Relaxed structures: TaNb3P4

In TaNb3P4, one Ta atom in 4 was replaced by Ti, Zr or Hf. All runs used one cell of 32 atoms, in which the atoms and the lattice relaxed.

TaNb3P4 (P1), relaxed in r2SCAN:
32
Lattice="-2.3585 5.7219 0.0016 7.0737 5.7212 -0.0047 -4.7098 0.0003 -9.4297" pbc="T T T"
Ta -1.179 2.861 -8.255
P -3.535 3.807 -8.253
Ta 1.178 8.582 -8.256
P -1.177 9.529 -8.255
Nb -2.35 5.721 -7.076
Nb 2.366 5.721 -7.079
P -4.709 6.672 -7.072
P 0.007 6.672 -7.075
Nb -3.539 2.856 -5.895
P -1.179 3.804 -5.897
Nb -1.181 8.578 -5.897
P 1.179 9.525 -5.899
Nb 0.003 5.717 -4.716
P -2.355 6.663 -4.715
P 2.361 6.663 -4.718
Nb 2.36 11.439 -4.717
Nb -1.172 2.856 -3.535
P 1.184 3.804 -3.536
Nb 1.186 8.578 -3.537
P 3.542 9.525 -3.538
Nb -2.361 5.721 -2.353
Nb 2.356 5.72 -2.356
P -0.002 6.672 -2.358
P 4.714 6.672 -2.361
Ta 1.185 2.861 -1.178
P -1.175 3.807 -1.177
P 3.541 3.807 -1.18
Ta 3.542 8.582 -1.18
P 0 0.959 0
Nb 0 5.724 0.001
Nb 4.716 5.724 -0.003
P 2.358 6.68 -0.002

TaNb3P4 (P1), relaxed in PBEsol:
32
Lattice="-2.3453 5.6485 0.0017 7.0345 5.648 -0.005 -4.6832 0.0002 -9.3778" pbc="T T T"
Ta -1.173 2.827 -8.209
P -3.516 3.758 -8.205
Ta 1.172 8.475 -8.211
P -1.171 9.406 -8.207
Nb -2.338 5.65 -7.036
Nb 2.352 5.65 -7.039
P -4.684 6.582 -7.032
P 0.006 6.581 -7.035
Nb -3.519 2.823 -5.862
P -1.172 3.753 -5.862
Nb -1.174 8.471 -5.864
P 1.172 9.401 -5.864
Nb 0.003 5.647 -4.69
P -2.342 6.575 -4.689
P 2.348 6.575 -4.692
Nb 2.348 11.295 -4.692
Nb -1.165 2.823 -3.516
P 1.179 3.753 -3.519
Nb 1.18 8.471 -3.518
P 3.523 9.401 -3.521
Nb 2.344 5.65 -2.344
Nb -2.346 5.65 -2.341
P 0 6.582 -2.346
P 4.69 6.581 -2.35
Ta 1.179 2.827 -1.172
P -1.167 3.758 -1.173
P 3.522 3.758 -1.176
Ta 3.524 8.475 -1.174
P 0 0.94 0
Nb 0 5.654 0.001
Nb 4.69 5.653 -0.003
P 2.345 6.588 -0.002

TaNb3P4 (P1), relaxed in r2SCAN+D3(BJ)-ATM:
32
Lattice="-2.3519 5.6986 0.0016 7.0542 5.698 -0.0049 -4.6965 0.0003 -9.4035" pbc="T T T"
Ta -1.176 2.85 -8.232
P -3.525 3.792 -8.23
Ta 1.175 8.548 -8.234
P -1.174 9.49 -8.232
Nb -2.343 5.698 -7.056
Nb 2.36 5.698 -7.059
P -4.696 6.644 -7.052
P 0.007 6.644 -7.055
Nb -3.529 2.845 -5.879
P -1.175 3.788 -5.881
Nb -1.178 8.544 -5.88
P 1.176 9.486 -5.882
Nb 0.003 5.694 -4.703
P -2.349 6.636 -4.702
P 2.354 6.635 -4.705
Nb 2.354 11.393 -4.704
Nb -1.168 2.845 -3.525
P 1.181 3.788 -3.527
Nb 1.183 8.544 -3.527
P 3.532 9.486 -3.528
P -0.001 6.644 -2.352
P 4.702 6.644 -2.355
Nb -2.354 5.698 -2.346
Nb 2.349 5.698 -2.35
Ta 1.182 2.849 -1.175
P -1.172 3.791 -1.174
P 3.532 3.791 -1.177
Ta 3.533 8.548 -1.177
P 0 0.954 0
Nb 0 5.701 0.001
Nb 4.703 5.701 -0.003
P 2.351 6.652 -0.002

TaNb3P4 (P1), relaxed in HSE06:
32
Lattice="-2.3483 5.6687 0.002 7.0445 5.6685 -0.007 -4.6874 0.0006 -9.3877" pbc="T T T"
Ta -1.172 2.836 -8.218
P -3.519 3.775 -8.213
Ta 1.176 8.504 -8.221
P -1.171 9.444 -8.215
Nb -2.339 5.669 -7.044
Nb 2.358 5.669 -7.048
P -4.69 6.606 -7.039
P 0.007 6.606 -7.043
Nb -3.522 2.832 -5.868
P -1.173 3.769 -5.867
Nb -1.174 8.5 -5.87
P 1.175 9.437 -5.87
Nb 0.004 5.666 -4.696
P -2.344 6.601 -4.694
P 2.353 6.601 -4.699
Nb 2.352 11.334 -4.699
Nb -1.165 2.831 -3.52
P 1.182 3.769 -3.525
Nb 1.183 8.5 -3.523
P 3.53 9.437 -3.528
P 4.698 6.606 -2.354
Nb -2.349 5.669 -2.345
Nb 2.348 5.669 -2.349
P 0.002 6.606 -2.35
Ta 1.181 2.835 -1.174
P -1.169 3.775 -1.175
P 3.528 3.774 -1.18
Ta 3.529 8.504 -1.177
P 0 0.943 0
Nb 0 5.672 0
Nb 4.696 5.672 -0.005
P 2.348 6.611 -0.003

Ti substituting for Ta in TaNb3P4 (P1), 1 in 4, relaxed in r2SCAN:
32
Lattice="-2.3611 5.695 0.0068 7.0861 5.6962 -0.0108 -4.7059 -0.0046 -9.4358" pbc="T T T"
Nb 0.017 5.685 -9.435
Ta -1.171 2.846 -8.26
P -3.53 3.786 -8.258
Ta 1.193 8.54 -8.265
P -1.159 9.47 -8.273
Nb -2.345 5.693 -7.083
Nb 2.375 5.689 -7.09
P -4.708 6.637 -7.072
P 0.014 6.637 -7.088
Nb -3.535 2.845 -5.892
P -1.172 3.786 -5.902
Nb -1.173 8.542 -5.9
P 1.191 9.479 -5.904
Nb 0.01 5.69 -4.719
P -2.35 6.629 -4.716
P 2.373 6.628 -4.719
Nb 2.374 11.384 -4.717
Nb -1.165 2.843 -3.536
P 1.191 3.783 -3.54
Nb 1.196 8.538 -3.538
P 3.547 9.47 -3.531
Nb -2.363 5.691 -2.355
Nb 2.36 5.687 -2.361
P 0.006 6.639 -2.359
P 4.727 6.656 -2.36
Ta 1.189 2.854 -1.178
P -1.185 3.781 -1.169
P 3.557 3.781 -1.191
Ti 3.555 8.548 -1.181
P -0.007 0.949 -0.003
Nb 0.003 5.697 0
P 2.363 6.671 -0.005

Ti substituting for Ta in TaNb3P4 (P1), 1 in 4, relaxed in PBEsol:
32
Lattice="-2.3463 5.6236 0.008 7.0433 5.6254 -0.0119 -4.6749 -0.0058 -9.3774" pbc="T T T"
Nb 0.019 5.617 -9.379
Ta -1.162 2.813 -8.21
P -3.506 3.737 -8.204
Ta 1.19 8.436 -8.212
P -1.15 9.347 -8.226
Nb -2.33 5.626 -7.039
Nb 2.361 5.62 -7.046
P -4.68 6.548 -7.026
P 0.014 6.548 -7.044
Nb -3.512 2.812 -5.853
P -1.164 3.736 -5.864
Nb -1.164 8.438 -5.864
P 1.186 9.358 -5.864
Nb 0.011 5.623 -4.691
Nb 4.708 5.622 -4.695
P -2.335 6.544 -4.686
P 2.36 6.542 -4.691
Nb -1.157 2.811 -3.514
P 1.186 3.733 -3.521
Nb 1.189 8.433 -3.517
P 3.527 9.346 -3.505
Nb -2.348 5.624 -2.34
Nb 2.349 5.619 -2.346
P 0.008 6.55 -2.345
P 4.698 6.573 -2.345
Ta 1.183 2.821 -1.171
P -1.183 3.73 -1.162
P 3.543 3.729 -1.186
Ti 3.535 8.443 -1.173
P -0.007 0.93 -0.003
Nb 0.003 5.629 0
P 2.352 6.584 -0.009

Ti substituting for Ta in TaNb3P4 (P1), 1 in 4, relaxed in HSE06:
32
Lattice="-2.3456 5.6715 0.0032 7.0379 5.672 -0.0099 -4.6787 -0.0001 -9.3772" pbc="T T T"
Nb 0.016 5.666 -9.379
Ta -1.169 2.837 -8.21
P -3.512 3.779 -8.202
Ta 1.179 8.506 -8.215
P -1.158 9.437 -8.223
Nb -2.333 5.673 -7.043
Nb 2.356 5.667 -7.044
P -4.683 6.61 -7.028
P 0.009 6.61 -7.042
Nb -3.516 2.834 -5.857
P -1.17 3.775 -5.862
Nb -1.171 8.506 -5.868
P 1.179 9.443 -5.864
Nb 0.008 5.668 -4.691
P -2.337 6.605 -4.689
P 2.354 6.604 -4.691
Nb 2.356 11.338 -4.689
Nb -1.161 2.833 -3.516
P 1.183 3.771 -3.523
Nb 1.185 8.5 -3.519
P 3.52 9.433 -3.51
Nb -2.349 5.669 -2.343
Nb 2.345 5.664 -2.349
P 0.007 6.608 -2.349
P 4.692 6.634 -2.346
Ta 1.18 2.843 -1.172
P -1.181 3.77 -1.167
P 3.538 3.769 -1.187
Ti 3.528 8.515 -1.177
P -0.005 0.939 -0.003
Nb 0.004 5.673 -0.004
P 2.352 6.641 -0.009

Zr substituting for Ta in TaNb3P4 (P1), 1 in 4, relaxed in r2SCAN:
32
Lattice="-2.3679 5.7348 0.0084 7.1061 5.7358 -0.018 -4.7107 -0.0034 -9.4598" pbc="T T T"
Nb -4.713 5.735 -9.454
Nb 0.021 5.727 -9.451
P -2.372 6.668 -9.435
Ta -1.173 2.862 -8.277
P -3.536 3.81 -8.284
Ta 1.202 8.606 -8.289
P -1.167 9.561 -8.235
Nb -2.349 5.722 -7.095
Nb 2.386 5.742 -7.108
P -4.714 6.685 -7.093
P 0.014 6.694 -7.105
Nb -3.54 2.862 -5.928
P -1.167 3.808 -5.917
Nb -1.17 8.597 -5.897
P 1.196 9.55 -5.927
Nb -4.719 5.728 -4.737
Nb 0.018 5.733 -4.727
P -2.347 6.675 -4.728
P 2.384 6.686 -4.737
Nb -1.158 2.855 -3.551
Nb 1.203 8.606 -3.556
P 3.575 9.556 -3.613
P 1.197 3.813 -3.547
Nb -2.349 5.734 -2.371
Nb 2.36 5.727 -2.378
P 4.774 6.646 -2.401
P 0.016 6.695 -2.369
Ta 1.192 2.866 -1.181
P -1.131 3.828 -1.181
P 3.512 3.833 -1.186
Zr 3.564 8.6 -1.192
P -0.016 0.956 -0.003

Zr substituting for Ta in TaNb3P4 (P1), 1 in 4, relaxed in PBEsol:
32
Lattice="-2.3557 5.6468 0.0091 7.0706 5.6483 -0.0172 -4.6868 -0.0049 -9.4093" pbc="T T T"
Nb -4.691 5.649 -9.405
Nb 0.019 5.641 -9.401
P -2.356 6.559 -9.39
Ta -1.166 2.82 -8.234
P -3.519 3.749 -8.237
Ta 1.197 8.477 -8.244
P -1.162 9.409 -8.193
Nb -2.338 5.637 -7.054
Nb 2.373 5.656 -7.067
P -4.693 6.575 -7.055
P 0.013 6.585 -7.065
Nb -3.522 2.823 -5.894
P -1.162 3.746 -5.882
Nb -1.163 8.472 -5.866
P 1.191 9.4 -5.891
Nb -4.696 5.644 -4.711
Nb 0.018 5.647 -4.704
P -2.335 6.568 -4.703
P 2.372 6.58 -4.71
P 3.562 9.405 -3.589
Nb -1.153 2.814 -3.531
P 1.192 3.75 -3.53
Nb 1.199 8.48 -3.535
Nb -2.334 5.65 -2.358
Nb 2.352 5.643 -2.364
P 4.748 6.54 -2.384
P 0.019 6.588 -2.355
Ta 1.187 2.826 -1.175
P -1.131 3.765 -1.179
P 3.502 3.768 -1.181
Zr 3.548 8.474 -1.184
P -0.017 0.934 -0.005

Zr substituting for Ta in TaNb3P4 (P1), 1 in 4, relaxed in HSE06:
32
Lattice="-2.3538 5.7032 0.0041 7.0619 5.7034 -0.0151 -4.6886 0.001 -9.4061" pbc="T T T"
Nb -4.691 5.707 -9.405
Nb 0.017 5.7 -9.399
P -2.36 6.632 -9.385
Ta -1.173 2.849 -8.232
P -3.522 3.799 -8.233
Ta 1.186 8.559 -8.242
P -1.168 9.513 -8.187
Nb -2.34 5.694 -7.056
Nb 2.367 5.712 -7.063
P -4.694 6.647 -7.055
P 0.008 6.656 -7.061
Nb -3.525 2.85 -5.896
P -1.167 3.791 -5.879
Nb -1.171 8.553 -5.868
P 1.183 9.501 -5.889
Nb -4.693 5.698 -4.714
Nb 0.014 5.701 -4.703
P -2.337 6.641 -4.704
P 2.365 6.651 -4.709
P 3.549 9.505 -3.592
Nb -1.157 2.841 -3.533
P 1.189 3.794 -3.531
Nb 1.191 8.558 -3.536
Nb -2.336 5.703 -2.359
Nb 2.346 5.697 -2.366
P 4.742 6.614 -2.387
P 0.016 6.656 -2.359
Ta 1.183 2.852 -1.176
P -1.129 3.81 -1.179
P 3.494 3.814 -1.183
Zr 3.54 8.554 -1.187
P -0.014 0.946 -0.004

Hf substituting for Ta in TaNb3P4 (P1), 1 in 4, relaxed in r2SCAN:
32
Lattice="-2.3662 5.729 0.0083 7.1006 5.7298 -0.018 -4.7071 -0.0033 -9.4526" pbc="T T T"
Nb -4.708 5.729 -9.449
Nb 0.024 5.721 -9.447
P -2.365 6.671 -9.434
Ta -1.173 2.86 -8.271
P -3.534 3.807 -8.276
Ta 1.199 8.594 -8.286
P -1.166 9.548 -8.239
Nb -2.346 5.718 -7.092
Nb 2.384 5.733 -7.104
P -4.711 6.677 -7.087
P 0.015 6.684 -7.1
Nb -3.538 2.86 -5.919
P -1.167 3.804 -5.913
Nb -1.169 8.589 -5.897
P 1.196 9.538 -5.922
Nb -4.716 5.722 -4.73
Nb 0.018 5.726 -4.725
P -2.346 6.668 -4.724
P 2.382 6.677 -4.734
P 3.57 9.543 -3.599
Nb -1.157 2.854 -3.549
P 1.198 3.808 -3.546
Nb 1.205 8.594 -3.549
Nb -2.353 5.727 -2.365
Nb 2.359 5.722 -2.376
P 0.013 6.686 -2.367
P 4.764 6.653 -2.394
Ta 1.192 2.865 -1.181
P -1.139 3.821 -1.18
P 3.519 3.826 -1.187
Hf 3.56 8.594 -1.191
P -0.013 0.955 -0.003

Hf substituting for Ta in TaNb3P4 (P1), 1 in 4, relaxed in PBEsol:
32
Lattice="-2.3542 5.6421 0.0093 7.066 5.6435 -0.0177 -4.6831 -0.0049 -9.4029" pbc="T T T"
Nb 0.022 5.637 -9.398
P -2.35 6.562 -9.388
Ta -1.166 2.818 -8.229
P -3.517 3.746 -8.23
Ta 1.194 8.468 -8.241
P -1.161 9.399 -8.195
Nb -2.336 5.634 -7.051
Nb 2.372 5.648 -7.064
P 0.013 6.577 -7.061
P -4.69 6.568 -7.049
Nb -3.52 2.821 -5.887
P -1.161 3.744 -5.879
Nb -1.162 8.464 -5.865
P 1.191 9.39 -5.887
Nb -4.693 5.639 -4.704
Nb 0.018 5.641 -4.701
P -2.333 6.562 -4.7
P 2.372 6.572 -4.708
P 3.558 9.395 -3.578
Nb -1.151 2.813 -3.529
P 1.194 3.747 -3.529
Nb 1.201 8.47 -3.53
Nb -2.338 5.644 -2.353
Nb 2.351 5.639 -2.362
P 4.74 6.547 -2.379
P 0.016 6.58 -2.354
Ta 1.187 2.825 -1.174
P -1.137 3.76 -1.177
P 3.507 3.763 -1.181
Hf 3.545 8.47 -1.183
P -0.014 0.933 -0.004
Nb -0.003 5.649 0.003

Hf substituting for Ta in TaNb3P4 (P1), 1 in 4, relaxed in r2SCAN+D3(BJ)-ATM:
32
Lattice="-2.36 5.7004 0.0094 7.0831 5.7016 -0.02 -4.6922 -0.004 -9.4271" pbc="T T T"
Nb -4.694 5.7 -9.423
Nb 0.027 5.693 -9.423
P -2.355 6.637 -9.41
P -3.522 3.786 -8.254
Ta 1.198 8.552 -8.265
Ta -1.167 2.846 -8.25
P -1.16 9.499 -8.218
Nb -2.338 5.69 -7.072
Nb 2.38 5.704 -7.086
P -4.698 6.643 -7.067
P 0.017 6.65 -7.082
Nb -3.527 2.846 -5.903
P -1.162 3.785 -5.897
Nb -1.164 8.547 -5.881
P 1.195 9.489 -5.906
Nb -4.703 5.694 -4.716
Nb 0.02 5.697 -4.713
P -2.338 6.633 -4.712
P 2.378 6.643 -4.723
P 3.564 9.495 -3.59
Nb -1.153 2.84 -3.539
P 1.196 3.788 -3.537
Nb 1.204 8.552 -3.54
Nb -2.346 5.699 -2.358
Nb 2.355 5.694 -2.37
P 4.752 6.62 -2.389
P 0.014 6.652 -2.361
Ta 1.189 2.851 -1.178
P -1.137 3.801 -1.177
P 3.512 3.806 -1.185
Hf 3.553 8.553 -1.188
P -0.013 0.949 -0.003

Hf substituting for Ta in TaNb3P4 (P1), 1 in 4, relaxed in HSE06:
32
Lattice="-2.3526 5.6998 0.0042 7.058 5.6998 -0.0145 -4.6867 0.0008 -9.4018" pbc="T T T"
Nb 0.019 5.697 -9.396
P -2.356 6.634 -9.383
Ta -1.174 2.847 -8.228
P -3.522 3.797 -8.228
Ta 1.182 8.552 -8.24
P -1.168 9.505 -8.189
Nb -2.339 5.692 -7.053
Nb 2.365 5.705 -7.06
P -4.692 6.643 -7.05
P 0.007 6.65 -7.057
Nb -3.523 2.848 -5.891
P -1.168 3.789 -5.877
Nb -1.171 8.547 -5.867
P 1.182 9.493 -5.885
Nb -4.691 5.694 -4.709
Nb 0.013 5.696 -4.701
P -2.336 6.636 -4.702
P 2.364 6.645 -4.707
P 3.546 9.498 -3.584
Nb -1.156 2.84 -3.531
P 1.19 3.792 -3.53
Nb 1.193 8.55 -3.531
Nb -2.339 5.698 -2.355
Nb 2.345 5.694 -2.364
P 0.014 6.65 -2.358
P 4.735 6.618 -2.383
Ta 1.183 2.851 -1.176
P -1.133 3.806 -1.178
P 3.497 3.811 -1.182
Hf 3.538 8.552 -1.186
P -0.012 0.946 -0.003
Nb -0.002 5.702 0
